Relaxed structures: TiVW

In TiVW, every Ti atom was replaced by Al, Nb or Hf. Each began in the structure of TiVW, and the atoms and the lattice relaxed within its symmetry.

TiVW (P3m1), relaxed in PBEsol (our DFT code):
{"group": "P3m1", "cell": {"a": 4.341, "c": 2.727}, "sites": [["Ti", "1a", 0, 0, 0.9991], ["V", "1b", "1/3", "2/3", 0.3744], ["W", "1c", "2/3", "1/3", 0.6573]]}

TiVW (P3m1), relaxed in LAK (VASP):
{"group": "P3m1", "cell": {"a": 4.426, "c": 2.79}, "sites": [["Ti", "1a", 0, 0, 0.9981], ["V", "1b", "1/3", "2/3", 0.3801], ["W", "1c", "2/3", "1/3", 0.6525]]}

TiVW (P3m1), relaxed in TM (VASP):
{"group": "P3m1", "cell": {"a": 4.375, "c": 2.747}, "sites": [["Ti", "1a", 0, 0, 0.0012], ["V", "1b", "1/3", "2/3", 0.374], ["W", "1c", "2/3", "1/3", 0.6555]]}

AlVW (P3m1), relaxed in LAK (VASP):
{"group": "P3m1", "cell": {"a": 4.383, "c": 2.699}, "sites": [["Al", "1a", 0, 0, 0.0245], ["V", "1b", "1/3", "2/3", 0.3685], ["W", "1c", "2/3", "1/3", 0.6378]]}

AlVW (P3m1), relaxed in TM (VASP):
{"group": "P3m1", "cell": {"a": 4.347, "c": 2.676}, "sites": [["Al", "1a", 0, 0, 0.0244], ["V", "1b", "1/3", "2/3", 0.366], ["W", "1c", "2/3", "1/3", 0.6404]]}

NbVW (P3m1), relaxed in PBEsol (our DFT code):
{"group": "P3m1", "cell": {"a": 4.41, "c": 2.735}, "sites": [["Nb", "1a", 0, 0, 0.0099], ["V", "1b", "1/3", "2/3", 0.3452], ["W", "1c", "2/3", "1/3", 0.6758]]}

NbVW (P3m1), relaxed in LAK (VASP):
{"group": "P3m1", "cell": {"a": 4.49, "c": 2.818}, "sites": [["Nb", "1a", 0, 0, 0.0052], ["V", "1b", "1/3", "2/3", 0.3529], ["W", "1c", "2/3", "1/3", 0.6727]]}

NbVW (P3m1), relaxed in TM (VASP):
{"group": "P3m1", "cell": {"a": 4.434, "c": 2.753}, "sites": [["Nb", "1a", 0, 0, 0.0106], ["V", "1b", "1/3", "2/3", 0.3466], ["W", "1c", "2/3", "1/3", 0.6736]]}

HfVW (P3m1), relaxed in PBEsol (our DFT code):
{"group": "P3m1", "cell": {"a": 4.446, "c": 2.876}, "sites": [["Hf", "1a", 0, 0, 0.0047], ["V", "1b", "1/3", "2/3", 0.3833], ["W", "1c", "2/3", "1/3", 0.6428]]}

HfVW (P3m1), relaxed in LAK (VASP):
{"group": "P3m1", "cell": {"a": 4.523, "c": 2.956}, "sites": [["Hf", "1a", 0, 0, 0.0073], ["V", "1b", "1/3", "2/3", 0.389], ["W", "1c", "2/3", "1/3", 0.6346]]}

HfVW (P3m1), relaxed in TM (VASP):
{"group": "P3m1", "cell": {"a": 4.467, "c": 2.89}, "sites": [["Hf", "1a", 0, 0, 0.0086], ["V", "1b", "1/3", "2/3", 0.3813], ["W", "1c", "2/3", "1/3", 0.6409]]}

HfVW (P3m1), held on the lattice of TiVW, relaxed in r2SCAN (our DFT code):
{"group": "P3m1", "cell": {"a": 4.367, "c": 2.76}, "sites": [["Hf", "1a", 0, 0, 0.0074], ["V", "1b", "1/3", "2/3", 0.3772], ["W", "1c", "2/3", "1/3", 0.6462]]}

HfVW (P3m1), held on the lattice of TiVW, relaxed in PBEsol (our DFT code):
{"group": "P3m1", "cell": {"a": 4.341, "c": 2.727}, "sites": [["Hf", "1a", 0, 0, 0.0078], ["V", "1b", "1/3", "2/3", 0.3721], ["W", "1c", "2/3", "1/3", 0.6509]]}

HfVW (P3m1), held on the lattice of TiVW, relaxed in LAK (VASP):
{"group": "P3m1", "cell": {"a": 4.426, "c": 2.79}, "sites": [["Hf", "1a", 0, 0, 0.0076], ["V", "1b", "1/3", "2/3", 0.3828], ["W", "1c", "2/3", "1/3", 0.6404]]}

HfVW (P3m1), held on the lattice of TiVW, relaxed in TM (VASP):
{"group": "P3m1", "cell": {"a": 4.374, "c": 2.747}, "sites": [["Hf", "1a", 0, 0, 0.0084], ["V", "1b", "1/3", "2/3", 0.3753], ["W", "1c", "2/3", "1/3", 0.6471]]}
